Relaxed structures: ScGaO3

Films of ScGaO3 with (001) faces were cut to different thicknesses. Each has the bulk's composition, and bare surfaces. Indices refer to the conventional cell of the ordered crystal (C2/m). The in-plane lattice was held at the bulk's, and all atoms relaxed.

The (001) surface of ScGaO3 (C2/m), 5.9 Å film, relaxed in PBE (VASP):
10
Lattice="3.1984 0 0 -1.5992 6.4879 0 0 0 18.0673" pbc="T T F"
O 0 1.898 6.732
O 0 5.612 6.986
Ga 0 0.174 7.276
Sc 0 3.561 7.674
O 1.599 3.597 8.848
O 0 0.311 9.219
Sc 1.599 0.347 10.393
Ga 1.599 3.734 10.791
O 0 4.784 11.081
O 1.599 2.01 11.336

The (001) surface of ScGaO3 (C2/m), 17.6 Å film, relaxed in PBE (VASP):
30
Lattice="3.1984 0 0 -1.5992 6.4879 0 0 0 29.8129" pbc="T T F"
O 0 1.786 6.684
O 0 5.601 7.219
Ga 0 0.174 7.529
Sc 0 3.466 7.559
O 1.599 3.341 8.716
O 0 0.515 9.451
Ga 1.599 3.893 10.489
O 0 4.824 10.626
Sc 1.599 0.423 10.732
O 1.599 2.42 11.624
O 0 0.241 12.323
Sc 0 2.245 13.149
O 0 4.359 13.404
Ga 1.599 5.353 13.614
O 1.599 1.966 14.402
O 1.599 5.85 15.411
Ga 1.599 2.463 16.199
O 0 3.457 16.409
Sc 0 5.571 16.664
O 1.599 1.087 17.49
O 1.599 5.397 18.189
Sc 0 0.905 19.081
O 0 2.992 19.187
Ga 1.599 3.924 19.324
O 1.599 0.814 20.362
O 1.599 4.476 21.097
Ga 1.599 1.155 22.284
Sc 0 4.351 22.254
O 0 2.216 22.594
O 0 6.03 23.129
